AgCdFeF6 (P321)

The starting structure is that of LiMgAlF6 (P321), with Al replaced by Fe, Mg replaced by Cd, and Li replaced by Ag.

Method
VASP relaxed the atoms and the lattice in PBE+U, with PBE PAW potentials (F, Fe_pv, Ag, Cd), a 520 eV cutoff, Gaussian smearing of 0.05 eV, U = 5.3 eV on Fe d and 3×3×5 k-points along the computed cell's own vectors. r2SCAN was run once at that geometry, with no U, from the same starting spins. The spins are collinear and spin–orbit coupling is left out, so no moment has an orbital part. An atom's moment is the part within a sphere round it, so the atoms' moments needn't add up to the cell's. In a test, such moments on V to Ni lay typically 0.2 to 0.4 μB from measured ordered moments. In a test, a search of spin orders like the one below ended with antiparallel spins for three in four known antiferromagnets, and with parallel ones for seven in eight ferromagnets.

Computing times, on virtual CPUs of a shared Intel Xeon server
Method | k-points | Work | Runs | Total CPU time
PBE+U (VASP) | 3×3×5 | 1 cell of 27 atoms, relaxed | 4 | 2.5 h
r2SCAN (VASP) | 3×3×5 | 1 cell of 27 atoms, fixed geometry | 1 | 2.3 h
A total includes any relaxation, mostly from another method's geometry, and further runs for band edges, spin states, other properties or references, whose cells and meshes can differ.

The PBE+U formation energy is against the pure elements, each relaxed by the same method but with no U on Fe. It includes the fitted corrections of Wang et al. (2021) that the Materials Project uses: −0.462 eV for each F and −2.256 eV for each Fe. In a test on known compounds, such values lay typically 0.05 eV per atom from measured enthalpies, and over 0.18 in one case of ten. It doesn't show whether the crystal is stable against other compounds.

Structure
The crystal is trigonal (P321). Its 27-atom cell in extended XYZ format, in Å:
27
Lattice="9.5426 0 0 -4.7713 8.2641 0 0 0 5.1822" pbc="T T T"
F -0.219 1.632 1.078
F -3.248 7.638 1.078
F 3.467 7.258 1.078
F 4.552 6.632 4.104
F 8.238 1.006 4.104
F 1.523 0.626 4.104
F 0.081 7.108 1.408
F 1.344 4.639 1.408
F -1.426 4.78 1.408
F 4.853 1.156 3.774
F 3.346 3.484 3.774
F 6.115 3.625 3.774
F -0.242 3.932 3.718
F -1.245 6.507 3.718
F 1.487 6.088 3.718
F 4.529 4.332 1.464
F 6.258 2.176 1.464
F 3.527 1.757 1.464
Fe 0 0 0
Fe 0 5.509 2.567
Fe 4.771 2.755 2.615
Ag 1.393 2.412 2.591
Ag -3.378 5.852 2.591
Ag 6.757 0 2.591
Cd 3.02 5.231 0
Cd -1.751 3.033 0
Cd 3.502 0 0

Spin moments in μB, in the same order of atoms:
PBE+U: 0.08 0.08 0.08 0.08 0.08 0.08 0.07 0.07 0.07 0.07 0.07 0.07 0.08 0.08 0.08 0.08 0.08 0.08 4.40 4.43 4.43 0.02 0.02 0.02 0.01 0.01 0.01
r2SCAN: 0.10 0.10 0.10 0.10 0.10 0.10 0.09 0.09 0.09 0.09 0.09 0.09 0.10 0.10 0.10 0.10 0.10 0.10 4.25 4.28 4.28 0.03 0.03 0.03 0.01 0.01 0.01

Results
Net spin moment of the 27-atom cell: PBE+U gives 15.00 μB, r2SCAN gives 14.99 μB
Formation energy: PBE+U gives −2.282 eV/atom
Volume: PBE+U gives 15.14 Å³ per atom

In PBE+U the state given has parallel spins, and a gap at the computed k-points. Its spins started with sizes of 5 μB on Fe. The crystal was first relaxed from a start with parallel spins, and two other patterns of signs were then tried at that geometry. The first state is the one given. The nearest other had antiparallel spins that don't cancel, with a net moment of 5.00 μB for this cell, and lay within 1 meV per atom of Fe of it, above or below. So small a difference leaves the true order open. The relaxation kept the symmetry of the atoms and their starting spins. Any distortions of under 0.02 Å were then averaged out.